Computed properties of KLaGe2O6 (Imm2)

This crystal was derived from KLaSn2O6 (Imm2; itself made from SrSnO3 by substitution) by replacing Sn by Ge.

Method
HSE06: hybrid DFT (our DFT code), gave the structure
r2SCAN: meta-GGA DFT (our DFT code), relaxed for itself
MACE-MPA-0: machine-learned potential, relaxed for itself

Computing times, on virtual CPUs of a shared AMD EPYC server
Method | k-points | One run
HSE06 (our DFT code) | 6×6×6 | 2.3 min on 2 CPUs
HSE06 (VASP) | 3×3×3 | not given
r2SCAN (our DFT code) | 6×6×6 | 50 s on 1 CPU
r2SCAN+D3(BJ) (our DFT code) | 6×6×6 | 38 s on 1 CPU
LC-ωPBE (our DFT code) | 3×3×3 | 50 s on 1 CPU
MACE-MPA-0 | n/a | under 1 s on 1 CPU
One run is the wall time to compute the 10-atom cell from scratch, at fixed geometry with those k-points, plus any analysis of its bands, orbitals and charges, which differs between methods. Semilocal runs correct the energies, forces and stresses of HSE06 (VASP) and LC-ωPBE (our DFT code) for a coarse k-mesh, and a single run's time leaves them out.

Structure
data_KLaGe2O6
_symmetry_space_group_name_H-M 'Imm2'
_symmetry_Int_Tables_number 44
_cell_length_a 5.365
_cell_length_b 7.578
_cell_length_c 5.372
_cell_angle_alpha 90
_cell_angle_beta 90
_cell_angle_gamma 90
loop_
_atom_site_label
_atom_site_fract_x
_atom_site_fract_y
_atom_site_fract_z
O1 0.2536 0.2392 0.2536
O2 0 0 0.5144
O3 0 0.5 0.4723
K1 0 0 0.9999
Ge1 0 0.2499 0.4999
La1 0.5 0 0.4992

Ge has 6 O at 1.90 Å.

Stability
At 0 K, PBEsol in our DFT code finds it unstable against strain, though local-orbital LDA in the program CP2K finds no imaginary vibration at the zone centre. The hybrid LC-ωPBE in our DFT code relaxes the crystal into a higher symmetry, or very nearly so.

Properties
Property | HSE06 | r2SCAN | MACE-MPA-0
Band gap (eV) | 2.25 | 1.09 | n/a
Formation energy (eV/atom) | −2.121 | −2.284 | −2.203
Volume per atom (Å³) | 10.92 | 10.98 | 11.44
Harmonic-mean electron mass (m_e) | n/a | 0.217 | n/a
Highest TO phonon at Γ (cm⁻¹) | n/a | n/a | 698

In HSE06 the gap is direct; the valence edge is mainly O p; the conduction edge is mainly Ge s and O s. BEEF-vdW in the program VASP disagrees on the harmonic-mean electron mass, giving 0.473 m_e. PBEsol in our DFT code disagrees on the harmonic-mean electron mass, giving 0.354 m_e.